Al2Ga2MgZnO8 (Imm2)

This crystal was derived from InGaZnO4 (Imma; itself made from ZnGa2O4 by substitution) by replacing In by Al, then replacing 50% of the Zn by Mg in an ordered pattern.

How was it computed?
We optimised the atoms and lattice with plane-wave r2SCAN in our DFT code, keeping the symmetry. We then ran the hybrid HSE06@PBE (GPAW) on the result. For comparison we relaxed it with PBEsol (our DFT code).

Computing times, on virtual CPUs of a shared Intel Xeon (Granite Rapids) server
Method | k-points | One run
r2SCAN (our DFT code) | 6×6×6 | 3 min on 1 CPU
r2SCAN (VASP) | 6×6×6 | not given
PBEsol (our DFT code) | 6×6×6 | 89 s on 1 CPU
r2SCAN+rVV10 (our DFT code) | 6×6×6 | 87 s on 1 CPU
HSE06@PBE (GPAW) | 3×3×3 | not given
One run is the wall time to compute the 14-atom cell from scratch, at fixed geometry with those k-points, plus any analysis of its bands, orbitals and charges, which differs between methods.

What does the calculation predict?
Property | r2SCAN | HSE06@PBE | PBEsol
Band gap (eV) | 4.31 | 5.44 | 3.51
Formation energy (eV/atom) | −2.629 | n/a | −2.448
Volume per atom (Å³) | 9.88 | n/a | 9.94
Bulk modulus (GPa) | n/a | n/a | 188
Harmonic-mean electron mass (m_e) | 0.326 | n/a | 0.303
Shear modulus (GPa) | n/a | n/a | 89

In r2SCAN the gap is nearly direct; the valence edge is mainly O p.

What is known of its stability?
At 0 K, PBEsol finds no imaginary vibration at the zone centre.

Where are the atoms?
The crystal is orthorhombic (Imm2). Its primitive cell in fractional coordinates:
a, b, c = 5.808, 5.808, 5.808 Å; α, β, γ = 120.51°, 119.66°, 89.85°
O 0.7893 0.2586 0.5307
O 0.7673 0.2868 0.0195
O 0.7718 0.7417 0.03
O 0.7673 0.7478 0.4805
O 0.2279 0.2586 0.9693
O 0.2324 0.2526 0.5202
O 0.2117 0.7417 0.47
O 0.2324 0.7122 0.9798
Mg 0.6242 0.8742 0.75
Zn 0.3763 0.1263 0.25
Ga 0.5014 0.5005 0.0009
Ga 0.9996 0.5005 0.4991
Al 0.9993 0.9978 0.4985
Al 0.9993 0.5008 0.0015

Mg has 4 O at 1.95 to 1.96 Å; Al has 6 O at 1.91 to 1.94 Å; Zn has 4 O at 1.96 to 1.97 Å.